Relaxed structures: K2GeF6

Films of K2GeF6 were cut with (110) or (111) faces. Each has the bulk's composition, and bare surfaces. Indices refer to the conventional cell of the ordered crystal (Fm-3m). The in-plane lattice was held at the bulk's, and all atoms relaxed.

K2GeF6 (Fm-3m), relaxed in HSE06:
{"group": "Fm-3m", "cell": {"a": 8.329}, "sites": [["F", "24e", 0, 0, 0.2161], ["Ge", "4a", 0, 0, 0], ["K", "8c", 0.25, 0.25, 0.25]]}

K2GeF6 (Fm-3m), relaxed in PBEsol:
{"group": "Fm-3m", "cell": {"a": 8.223}, "sites": [["F", "24e", 0, 0, 0.2206], ["Ge", "4a", 0, 0, 0], ["K", "8c", 0.25, 0.25, 0.25]]}

K2GeF6 (Fm-3m), relaxed in r2SCAN:
{"group": "Fm-3m", "cell": {"a": 8.159}, "sites": [["F", "24e", 0, 0, 0.2209], ["Ge", "4a", 0, 0, 0], ["K", "8c", 0.25, 0.25, 0.25]]}

K2GeF6 (Fm-3m), relaxed in r2SCAN+rVV10:
{"group": "Fm-3m", "cell": {"a": 8.053}, "sites": [["F", "24e", 0, 0, 0.2237], ["Ge", "4a", 0, 0, 0], ["K", "8c", 0.25, 0.25, 0.25]]}

The (110) surface of K2GeF6 (Fm-3m), 11.6 Å film, relaxed in HSE06:
36
Lattice="5.89 0 0 0 8.3297 0 0 0 24.2862" pbc="T T F"
F 1.615 4.165 6.596
F 4.275 4.165 6.596
Ge 2.945 4.165 7.781
K 0 2.273 7.859
F 2.945 2.366 7.854
F 2.945 5.964 7.854
K 0 6.056 7.859
F 1.683 4.165 9.105
F 4.207 4.165 9.105
F 1.261 0 9.318
F 4.629 0 9.318
Ge 0 0 10.603
F 0 1.801 10.615
F 0 6.528 10.615
K 2.945 2.104 10.684
K 2.945 6.225 10.684
F 1.277 0 11.87
F 4.613 0 11.87
F 1.668 4.165 12.416
F 4.222 4.165 12.416
K 0 2.06 13.603
K 0 6.269 13.603
F 2.945 2.364 13.671
Ge 2.945 4.165 13.684
F 2.945 5.966 13.671
F 1.684 4.165 14.968
F 4.206 4.165 14.968
F 1.262 0 15.181
F 4.627 0 15.181
F 0 1.799 16.432
K 2.945 1.891 16.427
K 2.945 6.438 16.427
F 0 6.53 16.432
Ge 0 0 16.505
F 1.33 0 17.691
F 4.56 0 17.691

The (110) surface of K2GeF6 (Fm-3m), 11.6 Å film, relaxed in PBEsol:
36
Lattice="5.8143 0 0 0 8.2226 0 0 0 24.2862" pbc="T T F"
F 1.566 4.111 6.632
F 4.248 4.111 6.632
Ge 2.907 4.111 7.823
K 0 2.243 7.915
F 2.907 2.299 7.9
F 2.907 5.924 7.9
K 0 5.98 7.915
F 1.636 4.111 9.16
F 4.178 4.111 9.16
F 1.27 0 9.334
F 4.544 0 9.334
Ge 0 0 10.629
F 0 1.815 10.644
F 0 6.408 10.644
K 2.907 2.078 10.699
K 2.907 6.145 10.699
F 1.287 0 11.905
F 4.527 0 11.905
F 1.62 4.111 12.381
F 4.194 4.111 12.381
K 0 2.033 13.587
F 2.907 2.296 13.642
F 2.907 5.926 13.642
K 0 6.189 13.587
Ge 2.907 4.111 13.658
F 1.637 4.111 14.953
F 4.177 4.111 14.953
F 1.271 0 15.126
F 4.543 0 15.126
F 0 1.813 16.386
K 2.907 1.869 16.371
F 0 6.41 16.386
K 2.907 6.354 16.371
Ge 0 0 16.463
F 1.341 0 17.655
F 4.473 0 17.655

The (110) surface of K2GeF6 (Fm-3m), 11.6 Å film, relaxed in r2SCAN:
36
Lattice="5.7688 0 0 0 8.1583 0 0 0 24.2862" pbc="T T F"
F 1.556 4.079 6.652
F 4.212 4.079 6.652
Ge 2.884 4.079 7.841
K 0 2.198 7.92
F 2.884 2.276 7.915
F 2.884 5.882 7.915
K 0 5.96 7.92
F 1.621 4.079 9.167
F 4.148 4.079 9.167
F 1.264 0 9.364
F 4.505 0 9.364
Ge 0 0 10.651
F 0 1.803 10.663
K 2.884 2.061 10.71
K 2.884 6.097 10.71
F 0 6.355 10.663
F 1.279 0 11.92
F 4.49 0 11.92
F 1.606 4.079 12.366
F 4.163 4.079 12.366
K 0 2.018 13.576
F 2.884 2.276 13.623
Ge 2.884 4.079 13.635
F 2.884 5.882 13.623
K 0 6.14 13.576
F 1.621 4.079 14.922
F 4.148 4.079 14.922
F 1.263 0 15.119
F 4.505 0 15.119
Ge 0 0 16.445
F 0 1.803 16.371
K 2.884 1.881 16.366
K 2.884 6.277 16.366
F 0 6.356 16.371
F 1.328 0 17.634
F 4.441 0 17.634

The (110) surface of K2GeF6 (Fm-3m), 11.6 Å film, relaxed in r2SCAN+rVV10:
36
Lattice="5.694 0 0 0 8.0526 0 0 0 24.2862" pbc="T T F"
F 1.522 4.026 6.681
F 4.172 4.026 6.681
K 0 2.147 7.947
F 2.847 2.224 7.945
Ge 2.847 4.026 7.87
F 2.847 5.829 7.945
K 0 5.906 7.947
F 1.585 4.026 9.195
F 4.109 4.026 9.195
F 1.263 0 9.391
F 4.431 0 9.391
Ge 0 0 10.678
F 0 1.801 10.689
K 2.847 2.037 10.725
K 2.847 6.016 10.725
F 0 6.252 10.689
F 1.278 0 11.946
F 4.416 0 11.946
F 1.569 4.026 12.34
F 4.125 4.026 12.34
K 0 1.989 13.561
F 2.847 2.225 13.597
Ge 2.847 4.026 13.608
F 2.847 5.827 13.597
K 0 6.063 13.561
F 1.584 4.026 14.895
F 4.11 4.026 14.895
F 1.262 0 15.091
F 4.432 0 15.091
F 0 1.803 16.342
K 2.847 1.88 16.34
K 2.847 6.173 16.34
F 0 6.25 16.342
Ge 0 0 16.416
F 1.325 0 17.606
F 4.369 0 17.606

The (111) surface of K2GeF6 (Fm-3m), 14.2 Å film, relaxed in HSE06:
27
Lattice="5.89 0 0 -2.945 5.1009 0 0 0 24.8682" pbc="T T F"
K 0 0 6.627
F 2.945 0.208 6.608
F 1.652 2.447 6.608
F 4.238 2.447 6.608
Ge 2.945 1.7 7.601
F 1.675 0.967 8.665
F 4.215 0.967 8.665
F 2.945 3.166 8.665
K 0 3.401 8.846
K 2.945 1.7 11.218
F 0 1.931 11.395
F -1.273 4.135 11.395
F 1.273 4.135 11.395
Ge 0 3.401 12.434
F -1.273 2.666 13.474
F 1.273 2.666 13.474
F 0 4.87 13.474
K 0 0 13.65
K 0 3.401 16.022
F 1.27 0.733 16.204
F 4.62 0.733 16.204
F 2.945 3.635 16.204
Ge 0 0 17.267
K 2.945 1.7 18.241
F 0 1.493 18.26
F -1.652 4.355 18.26
F 1.652 4.355 18.26

The (111) surface of K2GeF6 (Fm-3m), 14.2 Å film, relaxed in PBEsol:
27
Lattice="5.8143 0 0 -2.9071 5.0353 0 0 0 24.8682" pbc="T T F"
K 0 0 6.695
F 2.907 0.174 6.657
F 1.604 2.431 6.657
F 4.21 2.431 6.657
Ge 2.907 1.678 7.656
F 1.629 0.94 8.729
F 4.186 0.94 8.729
F 2.907 3.155 8.729
K 0 3.357 8.889
K 2.907 1.678 11.233
F 0 1.876 11.387
F -1.282 4.097 11.387
F 1.282 4.097 11.387
Ge 0 3.357 12.434
F -1.282 2.617 13.481
F 1.282 2.617 13.481
F 0 4.838 13.481
K 0 0 13.635
K 0 3.357 15.979
F 1.279 0.738 16.139
F 4.536 0.738 16.139
F 2.907 3.559 16.139
Ge 0 0 17.212
F 0 1.504 18.212
K 2.907 1.678 18.173
F -1.604 4.283 18.212
F 1.604 4.283 18.212

The (111) surface of K2GeF6 (Fm-3m), 14.2 Å film, relaxed in r2SCAN:
27
Lattice="5.7688 0 0 -2.8844 4.9959 0 0 0 24.8682" pbc="T T F"
K 0 0 6.694
F 2.884 0.172 6.694
F 1.591 2.412 6.694
F 4.177 2.412 6.694
Ge 2.884 1.665 7.692
F 1.613 0.931 8.756
F 4.156 0.931 8.756
F 2.884 3.133 8.756
K 0 3.331 8.916
K 2.884 1.665 11.242
F 0 1.859 11.393
F -1.275 4.066 11.393
F 1.275 4.066 11.393
Ge 0 3.331 12.434
F -1.275 2.595 13.475
F 1.275 2.595 13.475
F 0 4.802 13.475
K 0 0 13.626
K 0 3.331 15.952
F 1.271 0.734 16.113
F 4.498 0.734 16.113
F 2.884 3.528 16.113
Ge 0 0 17.176
F 0 1.493 18.174
K 2.884 1.665 18.174
F -1.591 4.249 18.174
F 1.591 4.249 18.174

The (111) surface of K2GeF6 (Fm-3m), 14.2 Å film, relaxed in r2SCAN+rVV10:
27
Lattice="5.694 0 0 -2.847 4.9312 0 0 0 24.8682" pbc="T T F"
K 0 0 6.725
F 2.847 0.153 6.743
F 1.556 2.389 6.743
F 4.138 2.389 6.743
Ge 2.847 1.644 7.743
F 1.577 0.91 8.805
F 4.117 0.91 8.805
F 2.847 3.11 8.805
K 0 3.287 8.957
K 2.847 1.644 11.256
F 0 1.817 11.394
F -1.274 4.023 11.394
F 1.274 4.023 11.394
Ge 0 3.287 12.434
F -1.274 2.552 13.474
F 1.274 2.552 13.474
F 0 4.758 13.474
K 0 0 13.613
K 0 3.287 15.912
F 1.27 0.733 16.063
F 4.424 0.733 16.063
F 2.847 3.465 16.063
Ge 0 0 17.125
F 0 1.491 18.125
K 2.847 1.644 18.143
F -1.556 4.186 18.125
F 1.556 4.186 18.125
